Relaxed structures: MnFeS2

In MnFeS2, every S atom was replaced by O, Se or Te. Each began in the structure of MnFeS2, and the atoms and the lattice relaxed within its symmetry.

MnFeS2 (P-4m2), spin-polarized, relaxed in vdW-DF-cx (VASP):
{"group": "P-4m2", "cell": {"a": 3.525, "c": 5.109}, "sites": [["Fe", "1b", 0.5, 0.5, 0], ["Mn", "1a", 0, 0, 0], ["S", "2g", 0, 0.5, 0.2537]]}

MnFeO2 (P4/mmm), spin-polarized, unstable to distortion according to a learned potential, relaxed in rVV10 (our DFT code):
{"group": "P4/mmm", "cell": {"a": 3.957, "c": 2.977}, "sites": [["Fe", "1c", 0.5, 0.5, 0], ["Mn", "1a", 0, 0, 0], ["O", "2f", 0, 0.5, 0]]}

MnFeO2 (P4/mmm), spin-polarized, unstable to distortion according to a learned potential, relaxed in vdW-DF-cx (VASP):
{"group": "P4/mmm", "cell": {"a": 3.904, "c": 2.884}, "sites": [["Fe", "1c", 0.5, 0.5, 0], ["Mn", "1a", 0, 0, 0], ["O", "2f", 0, 0.5, 0]]}

MnFeSe2 (P-4m2), spin-polarized, relaxed in vdW-DF-cx (VASP):
{"group": "P-4m2", "cell": {"a": 3.52, "c": 5.71}, "sites": [["Fe", "1b", 0.5, 0.5, 0], ["Mn", "1a", 0, 0, 0], ["Se", "2g", 0, 0.5, 0.2768]]}

MnFeTe2 (P-4m2), spin-polarized, relaxed in rVV10 (our DFT code) (doubtful: the cells may be in different spin or electronic states, so their differences needn't come from the stated change):
{"group": "P-4m2", "cell": {"a": 3.705, "c": 6.575}, "sites": [["Fe", "1b", 0.5, 0.5, 0], ["Mn", "1a", 0, 0, 0], ["Te", "2g", 0, 0.5, 0.2776]]}

MnFeTe2 (P-4m2), spin-polarized, relaxed in vdW-DF-cx (VASP):
{"group": "P-4m2", "cell": {"a": 3.625, "c": 6.376}, "sites": [["Fe", "1b", 0.5, 0.5, 0], ["Mn", "1a", 0, 0, 0], ["Te", "2g", 0, 0.5, 0.2836]]}

MnFeTe2 (P-4m2), spin-polarized, relaxed in BEEF-vdW (VASP):
{"group": "P-4m2", "cell": {"a": 3.693, "c": 6.756}, "sites": [["Fe", "1b", 0.5, 0.5, 0], ["Mn", "1a", 0, 0, 0], ["Te", "2g", 0, 0.5, 0.2704]]}

MnFeTe2 (P-4m2), spin-polarized, relaxed in LDA (SIESTA):
{"group": "P-4m2", "cell": {"a": 3.582, "c": 6.341}, "sites": [["Fe", "1b", 0.5, 0.5, 0], ["Mn", "1a", 0, 0, 0], ["Te", "2g", 0, 0.5, 0.2859]]}

MnFeSe2 (P-4m2), held on the lattice of MnFeS2, spin-polarized, relaxed in rVV10 (our DFT code) (doubtful):
{"group": "P-4m2", "cell": {"a": 3.758, "c": 5.095}, "sites": [["Fe", "1b", 0.5, 0.5, 0], ["Mn", "1a", 0, 0, 0], ["Se", "2g", 0, 0.5, 0.2893]]}

MnFeSe2 (P-4m2), held on the lattice of MnFeS2, spin-polarized, relaxed in vdW-DF-cx (VASP) (doubtful):
{"group": "P-4m2", "cell": {"a": 3.625, "c": 5.024}, "sites": [["Fe", "1b", 0.5, 0.5, 0], ["Mn", "1a", 0, 0, 0], ["Se", "2g", 0, 0.5, 0.2918]]}
